Relaxed structures: Lu4Zr3O12

One point defect at a time was put into Lu4Zr3O12: O vacancy (site 6 of 6); Zr vacancy (site 1 of 2); Zr-on-Lu antisite (site 1 of 2). The perfect cell has 38 atoms. Its lattice was held, and the atoms relaxed.

Lu4Zr3O12 (P-1), relaxed in HSE06:
{"group": "P-1", "cell": {"a": 6.26, "b": 6.289, "c": 6.45, "alpha": 99.8, "beta": 98.81, "gamma": 99.5}, "sites": [["Lu", "2i", 0.3062, 0.1351, 0.6103], ["Lu", "2i", 0.3886, 0.699, 0.8657], ["O", "2i", 0.0299, 0.6777, 0.8877], ["O", "2i", 0.0814, 0.9177, 0.3088], ["O", "2i", 0.1728, 0.4282, 0.5746], ["O", "2i", 0.3152, 0.0695, 0.9402], ["O", "2i", 0.4144, 0.8125, 0.5678], ["O", "2i", 0.4146, 0.5819, 0.1788], ["Zr", "1a", 0, 0, 0], ["Zr", "2i", 0.1505, 0.6038, 0.3279]]}

A neutral O vacancy (site 6 of 6) in Lu4Zr3O12 (P-1), 38-atom cell, relaxed in HSE06:
37
Lattice="5.2258 6.2006 -0.0053 2.0311 -4.9377 -6.2315 -5.2637 1.269 -6.2533" pbc="T T T"
O -1.422 -0.254 -11.327
O 2.283 1.634 -10.565
Lu -0.137 1.207 -10.06
O -0.203 -3.048 -9.79
O 0.942 -0.665 -9.849
O -3.142 -1.683 -8.894
Lu 3.148 2.61 -8.676
Zr 0.99 -2.056 -8.298
Zr -0.019 4.151 -8.291
O 0.758 2.196 -8.188
O -0.82 -2.141 -7.347
Lu -2.377 -0.419 -7.112
Lu 3.869 -0.428 -7.075
O 1.625 -0.622 -6.906
O 0.608 5.586 -6.92
O -3.29 1.763 -6.658
O 2.953 1.752 -6.615
Zr 0.984 1.259 -6.261
O 5.302 0.742 -5.876
O -0.969 0.756 -5.854
O 0.36 3.108 -5.555
O 1.39 -3.129 -5.506
Lu 4.37 2.941 -5.402
Lu -1.882 2.961 -5.417
O 2.814 4.645 -5.143
O 1.311 0.382 -4.308
Zr 1.995 -1.582 -4.223
Zr 0.99 4.6 -4.224
Lu -1.19 -0.066 -3.804
O 5.139 4.267 -3.582
O 4.035 1.841 -3.528
O 1.057 3.202 -2.665
O 2.171 5.592 -2.709
Lu 2.153 1.345 -2.437
O -0.299 0.912 -1.931
O 3.411 2.83 -1.113
Zr 0.002 -0.006 -0.008

A neutral O vacancy (site 6 of 6) in Lu4Zr3O12 (P-1), 38-atom cell, relaxed in PBEsol:
37
Lattice="5.2096 6.176 -0.0032 2.0273 -4.9222 -6.1872 -5.2399 1.2555 -6.1967" pbc="T T T"
O -1.394 -0.268 -11.227
O 2.27 1.641 -10.463
Lu -0.12 1.192 -9.986
O 0.946 -0.672 -9.786
O -0.212 -3.044 -9.714
O -3.113 -1.664 -8.817
Lu 3.143 2.599 -8.594
Zr 0.991 -2.058 -8.237
Zr 0.001 4.115 -8.197
O 0.791 2.172 -8.146
O -0.82 -2.139 -7.278
Lu -2.354 -0.429 -7.052
Lu 3.855 -0.434 -7.028
O 1.641 -0.666 -6.795
O 0.645 5.528 -6.792
O -3.257 1.744 -6.62
O 2.952 1.732 -6.557
Zr 0.972 1.235 -6.228
O -0.979 0.745 -5.785
O 5.283 0.729 -5.841
O 0.345 3.093 -5.553
O 1.373 -3.125 -5.466
Lu -1.869 2.944 -5.371
Lu 4.359 2.92 -5.35
O 2.829 4.605 -5.103
O 1.305 0.396 -4.257
Zr 1.98 -1.563 -4.221
Zr 0.986 4.599 -4.222
Lu -1.191 -0.073 -3.766
O 4.02 1.815 -3.492
O 5.117 4.246 -3.539
O 1.058 3.196 -2.651
O 2.166 5.577 -2.689
Lu 2.147 1.355 -2.419
O -0.289 0.901 -1.93
O 3.389 2.838 -1.103
Zr 0.005 -0.005 -0.012

A neutral O vacancy (site 6 of 6) in Lu4Zr3O12 (P-1), 38-atom cell, relaxed in r2SCAN:
37
Lattice="5.233 6.2011 -0.0056 2.0366 -4.94 -6.2199 -5.2649 1.2643 -6.2332" pbc="T T T"
O -1.407 -0.265 -11.298
O 2.287 1.647 -10.525
Lu -0.128 1.201 -10.041
O -0.21 -3.055 -9.772
O 0.945 -0.667 -9.829
O -3.132 -1.685 -8.866
Lu 3.159 2.609 -8.65
Zr 0.997 -2.063 -8.276
O 0.775 2.179 -8.183
Zr -0.007 4.139 -8.249
O -0.82 -2.139 -7.323
Lu -2.369 -0.426 -7.094
Lu 3.881 -0.433 -7.067
O 1.649 -0.643 -6.862
O 0.639 5.566 -6.86
O -3.279 1.761 -6.648
O 2.966 1.753 -6.595
Zr 0.986 1.251 -6.25
O 5.309 0.731 -5.87
O -0.973 0.744 -5.833
O 0.343 3.112 -5.571
O 1.379 -3.129 -5.504
Lu 4.376 2.94 -5.383
Lu -1.886 2.96 -5.4
O 2.832 4.632 -5.133
O 1.311 0.396 -4.284
Zr 1.999 -1.572 -4.226
Zr 0.992 4.609 -4.235
Lu -1.193 -0.071 -3.791
O 5.14 4.268 -3.562
O 4.036 1.829 -3.522
O 1.067 3.201 -2.667
O 2.182 5.596 -2.7
Lu 2.16 1.352 -2.434
O -0.295 0.901 -1.938
O 3.408 2.842 -1.11
Zr 0.003 -0.002 -0.009

A neutral Zr vacancy (site 1 of 2) in Lu4Zr3O12 (P-1), 38-atom cell, spin-polarized, relaxed in HSE06:
{"group": "P-1", "cell": {"a": 8.109, "b": 8.206, "c": 8.272, "alpha": 71.08, "beta": 73.0, "gamma": 72.54}, "sites": [["Lu", "2i", 0.0862, 0.7832, 0.6107], ["Lu", "2i", 0.1015, 0.5831, 0.2856], ["Lu", "2i", 0.3888, 0.9198, 0.2237], ["Lu", "2i", 0.4096, 0.7251, 0.8819], ["O", "2i", 0.0101, 0.4171, 0.1549], ["O", "2i", 0.0878, 0.3289, 0.4862], ["O", "2i", 0.148, 0.2363, 0.812], ["O", "2i", 0.1648, 0.0188, 0.4122], ["O", "2i", 0.1869, 0.9026, 0.7517], ["O", "2i", 0.2161, 0.8303, 0.1072], ["O", "2i", 0.281, 0.6571, 0.3976], ["O", "2i", 0.3275, 0.4855, 0.0853], ["O", "2i", 0.3513, 0.564, 0.7356], ["O", "2i", 0.409, 0.2687, 0.6183], ["O", "2i", 0.4141, 0.1728, 0.0057], ["O", "2i", 0.4782, 0.0808, 0.3424], ["Zr", "1h", 0.5, 0.5, 0.5], ["Zr", "2i", 0.2206, 0.3932, 0.9416], ["Zr", "2i", 0.2789, 0.1021, 0.5728]]}

A neutral Zr vacancy (site 1 of 2) in Lu4Zr3O12 (P-1), 38-atom cell, spin-polarized, relaxed in PBEsol:
{"group": "P-1", "cell": {"a": 8.08, "b": 8.162, "c": 8.212, "alpha": 71.26, "beta": 72.89, "gamma": 72.51}, "sites": [["Lu", "2i", 0.0835, 0.7816, 0.6118], ["Lu", "2i", 0.1017, 0.5888, 0.2796], ["Lu", "2i", 0.3838, 0.9211, 0.2204], ["Lu", "2i", 0.4091, 0.724, 0.8883], ["O", "2i", 0.0116, 0.4156, 0.1549], ["O", "2i", 0.0889, 0.3302, 0.4837], ["O", "2i", 0.1442, 0.2379, 0.8088], ["O", "2i", 0.1647, 0.0176, 0.4161], ["O", "2i", 0.1831, 0.8999, 0.7578], ["O", "2i", 0.2227, 0.8243, 0.109], ["O", "2i", 0.2766, 0.655, 0.4032], ["O", "2i", 0.3295, 0.4811, 0.0848], ["O", "2i", 0.3494, 0.566, 0.735], ["O", "2i", 0.412, 0.169, 0.0065], ["O", "2i", 0.417, 0.2649, 0.6207], ["O", "2i", 0.4787, 0.0834, 0.3418], ["Zr", "1h", 0.5, 0.5, 0.5], ["Zr", "2i", 0.2184, 0.3896, 0.9376], ["Zr", "2i", 0.2777, 0.1032, 0.5776]]}

A neutral Zr vacancy (site 1 of 2) in Lu4Zr3O12 (P-1), 38-atom cell, spin-polarized, relaxed in r2SCAN:
{"group": "P-1", "cell": {"a": 8.114, "b": 8.2, "c": 8.256, "alpha": 71.21, "beta": 72.92, "gamma": 72.56}, "sites": [["Lu", "2i", 0.0846, 0.7828, 0.6112], ["Lu", "2i", 0.1018, 0.585, 0.2834], ["Lu", "2i", 0.3865, 0.9212, 0.2222], ["Lu", "2i", 0.4089, 0.7249, 0.8848], ["O", "2i", 0.0106, 0.4163, 0.1556], ["O", "2i", 0.0885, 0.3299, 0.4853], ["O", "2i", 0.1438, 0.236, 0.8124], ["O", "2i", 0.1643, 0.0181, 0.4131], ["O", "2i", 0.1844, 0.901, 0.755], ["O", "2i", 0.2183, 0.8282, 0.1084], ["O", "2i", 0.2789, 0.6566, 0.3996], ["O", "2i", 0.3289, 0.4835, 0.0861], ["O", "2i", 0.3511, 0.5655, 0.7355], ["O", "2i", 0.4114, 0.267, 0.6217], ["O", "2i", 0.4138, 0.1709, 0.0059], ["O", "2i", 0.4784, 0.0823, 0.3416], ["Zr", "1h", 0.5, 0.5, 0.5], ["Zr", "2i", 0.2201, 0.3914, 0.9402], ["Zr", "2i", 0.2778, 0.1023, 0.5755]]}

A neutral Zr-on-Lu antisite (site 1 of 2) in Lu4Zr3O12 (P-1), 38-atom cell, spin-polarized, relaxed in HSE06:
38
Lattice="5.2258 6.2006 -0.0053 2.0311 -4.9377 -6.2315 -5.2637 1.269 -6.2533" pbc="T T T"
O -1.422 -0.28 -11.382
O 2.352 1.71 -10.566
Lu -0.201 1.192 -10.046
O -0.267 -3.072 -9.774
O 0.898 -0.674 -9.81
O -3.133 -1.819 -8.932
O -2.065 0.636 -8.946
Zr 3.127 2.49 -8.711
Zr 0.979 -2.059 -8.263
Zr -0.033 4.142 -8.311
O 0.726 2.179 -8.187
O -0.861 -2.167 -7.373
Lu -2.392 -0.461 -7.083
Lu 3.858 -0.419 -7.082
O 0.597 5.624 -6.998
O 1.592 -0.602 -6.901
O 2.967 1.787 -6.683
O -3.309 1.784 -6.622
Zr 0.984 1.283 -6.243
O -0.966 0.773 -5.906
O 5.299 0.749 -5.84
O 1.38 -3.072 -5.574
O 0.376 3.117 -5.495
Lu -1.881 2.97 -5.401
Lu 4.369 2.966 -5.408
O 2.827 4.666 -5.114
O 1.292 0.369 -4.322
Zr 2.024 -1.622 -4.205
Zr 0.994 4.635 -4.117
Lu -1.13 -0.049 -3.834
O 5.183 4.266 -3.599
O 4.022 1.878 -3.545
O 2.326 5.623 -2.68
O 1.062 3.22 -2.598
Lu 2.152 1.334 -2.422
O -0.269 0.922 -1.953
O 3.423 2.81 -1.11
Zr -0.005 0.012 -0.032

A neutral Zr-on-Lu antisite (site 1 of 2) in Lu4Zr3O12 (P-1), 38-atom cell, spin-polarized, relaxed in PBEsol:
38
Lattice="5.2096 6.176 -0.0032 2.0273 -4.9222 -6.1872 -5.2399 1.2555 -6.1967" pbc="T T T"
O -1.394 -0.305 -11.291
O 2.333 1.717 -10.449
Lu -0.191 1.171 -9.97
O -0.276 -3.07 -9.692
O 0.897 -0.686 -9.72
O -3.107 -1.81 -8.866
O -2.042 0.633 -8.872
Zr 3.14 2.497 -8.618
Zr 0.997 -2.085 -8.178
Zr -0.016 4.099 -8.223
O 0.755 2.143 -8.14
O -0.877 -2.159 -7.322
Lu -2.379 -0.466 -7.029
Lu 3.853 -0.436 -7.033
O 0.622 5.57 -6.885
O 1.62 -0.617 -6.817
O -3.283 1.771 -6.558
O 2.975 1.782 -6.619
Zr 0.985 1.267 -6.198
O -0.969 0.759 -5.854
O 5.274 0.74 -5.797
O 1.357 -3.042 -5.583
O 0.365 3.113 -5.493
Lu 4.362 2.956 -5.355
Lu -1.864 2.957 -5.346
O 2.838 4.632 -5.07
O 1.28 0.383 -4.272
Zr 2.013 -1.596 -4.195
Zr 0.978 4.618 -4.117
Lu -1.135 -0.058 -3.808
O 5.165 4.247 -3.561
O 4.01 1.861 -3.514
O 2.299 5.607 -2.653
O 1.068 3.201 -2.587
Lu 2.152 1.329 -2.396
O -0.256 0.882 -1.954
O 3.402 2.812 -1.098
Zr -0.006 0.005 -0.027

A neutral Zr-on-Lu antisite (site 1 of 2) in Lu4Zr3O12 (P-1), 38-atom cell, spin-polarized, relaxed in r2SCAN:
38
Lattice="5.233 6.2011 -0.0056 2.0366 -4.94 -6.2199 -5.2649 1.2643 -6.2332" pbc="T T T"
O -1.408 -0.297 -11.355
O 2.36 1.721 -10.531
Lu -0.201 1.182 -10.021
O -0.264 -3.08 -9.755
O 0.898 -0.676 -9.777
O -3.126 -1.822 -8.916
O -2.056 0.636 -8.92
Zr 3.147 2.494 -8.685
Zr -0.026 4.129 -8.278
Zr 0.995 -2.073 -8.227
O 0.735 2.159 -8.18
O -0.865 -2.162 -7.355
Lu -2.386 -0.467 -7.07
Lu 3.874 -0.427 -7.069
O 0.621 5.607 -6.954
O 1.624 -0.616 -6.854
O 2.981 1.791 -6.659
O -3.304 1.785 -6.599
Zr 0.987 1.281 -6.228
O -0.969 0.761 -5.894
O 5.303 0.739 -5.826
O 1.364 -3.064 -5.594
O 0.362 3.124 -5.505
Lu -1.883 2.97 -5.38
Lu 4.373 2.968 -5.389
O 2.844 4.657 -5.104
O 1.287 0.383 -4.298
Zr 2.023 -1.612 -4.217
Zr 0.995 4.636 -4.119
Lu -1.13 -0.053 -3.829
O 5.186 4.267 -3.589
O 4.019 1.873 -3.542
O 2.343 5.624 -2.662
O 1.073 3.215 -2.593
Lu 2.159 1.334 -2.413
O -0.261 0.903 -1.962
O 3.421 2.819 -1.105
Zr -0.007 0.007 -0.034
